Crystal record: InZr4SnN4 (Cm)

InZr4SnN4 was derived from ScHf5N4 (C2/m) by replacing Sc by In, then replacing 80% of the Hf by Zr in an ordered pattern, then replacing Hf by Sn.

Structure relaxed by r2SCAN in the program VASP. Relaxed separately: PBEsol (VASP) and the machine-learned potential PET-OMAD-S.

Computing times, on virtual CPUs of a shared Intel Xeon server
Method | k-points | One run
r2SCAN (VASP) | 10×5×10 | not given
r2SCAN (GPAW) | 10×5×10 | 32 min on 8 CPUs
PBEsol (VASP) | 10×5×10 | not given
revTPSS (VASP) | 10×5×10 | not given
PET-OMAD-S | n/a | under 1 s on 1 CPU
One run is the wall time to compute the 10-atom cell from scratch, at fixed geometry with those k-points, plus any analysis of its bands, orbitals and charges, which differs between methods.

An atom moved by 1.8 Å as the cell relaxed, so its bonds may not be those that it was built with. The density of states is a broadened average over interpolated bands, and can be 20% or more from the value at the Fermi level itself.

Method | Formation energy (eV/atom) | Volume per atom (Å³) | Bulk modulus (GPa) | Density of states at E_F (states/eV per atom)
r2SCAN | −1.114 | 16.11 | n/a | 0.30
PBEsol | −1.067 | 15.71 | n/a | 0.34
PET-OMAD-S | −1.069 | 15.76 | 122 | n/a

It has no band gap in r2SCAN.

At 0 K, PET-OMAD-S finds no imaginary vibration in a supercell of 80 atoms.

The crystal is monoclinic (Cm). Its primitive cell in POSCAR format:
InZr4SnN4
1.0
0 3.2893 0
-1.4429 0 6.0952
7.9307 -1.6446 0.4463
N In Zr Sn
4 1 4 1
Direct
0.2435 0.3338 0.4869
0.8467 0.9417 0.6934
0.4152 0.5407 0.8304
0.5167 0.2342 0.0333
0.9992 0.9697 0.9984
0.0009 0.4967 0.0017
0.3111 0.6859 0.6223
0.6619 0.316 0.3238
0.3584 0.1952 0.7169
0.6465 0.7861 0.293